Computed properties of TaMo4W (Amm2)

This crystal was derived from Ta5Nb (Cmmm) by replacing Nb by W, then replacing 80% of the Ta by Mo in an ordered pattern.

r2SCAN: meta-GGA DFT (our DFT code), gave the structure
HSE06: hybrid DFT (our DFT code), relaxed for itself
PBEsol: plane-wave DFT (our DFT code), relaxed for itself

Computing times, on virtual CPUs of a shared Intel Xeon server
Method | k-points | One run
r2SCAN (our DFT code) | 9×9×12 | 2.7 min on 1 CPU
PBEsol (our DFT code) | 9×9×12 | 2.4 min on 1 CPU
r2SCAN+SOC (our DFT code) | 9×9×12 | 5.8 min on 2 CPUs
HSE06 (our DFT code) | 7×7×10 | 3.3 min on 6 CPUs
RPA@r2SCAN (VASP) | n/a | not given
One run is the wall time to compute the 6-atom cell from scratch, at fixed geometry with those k-points, plus any analysis of its bands, orbitals and charges, which differs between methods. The RPA's time for a cell covers about twenty starts of its program, on the primitive cell and several k-meshes, which count as one run.

HSE06 tends to make a metal's bands too wide and its moments too large, so a GGA is often nearer to measurement. The density of states is a broadened average over interpolated bands, and can be 20% or more from the value at the Fermi level itself.

The crystal is orthorhombic (Amm2). Its primitive cell in extended XYZ format, in Å:
6
Lattice="2.2482 -6.7293 0 2.2482 6.7293 0 0 0 3.1739" pbc="T T T"
W 2.248 0.002 1.587
Mo 2.248 -6.693 0
Mo 2.248 -2.245 0
Mo 2.248 2.211 0
Mo 2.248 -4.493 1.587
Ta 2.248 4.489 1.587

At 0 K, r2SCAN finds no imaginary vibration at the zone centre. Its r2SCAN energy of mixing from Ta5W and Mo5W in the Cmmm structure is −89 meV/atom. The RPA's numerical error is about 5 meV per atom in a crystal with a clear gap and 15 in one without, or at times three times that, so it doesn't resolve smaller differences. Between two structures, the frozen 4f shell of Ta or W can add up to 5 meV per atom for each 1% by which their volumes differ. In RPA@r2SCAN (VASP), at the r2SCAN geometry, this crystal's formation energy from the elements is −0.086 eV/atom, and its energy of mixing from Ta5W and Mo5W in the Cmmm structure is −83.9 meV/atom.

Formation energy (eV/atom): r2SCAN gives −0.097, HSE06 gives −0.104, PBEsol gives −0.094
Volume per atom (Å³): r2SCAN gives 16.01, HSE06 gives 15.84, PBEsol gives 15.71
Bulk modulus (GPa): PBEsol gives 276
Density of states within 0.4 eV of E_F (states/eV per atom): r2SCAN gives 0.48, HSE06 gives 0.39, PBEsol gives 0.51
Shear modulus (GPa): PBEsol gives 127
Debye temperature from elasticity (K): PBEsol gives 412

It has no band gap in r2SCAN, and the states at the Fermi level are mainly Mo d. It has none in HSE06 either.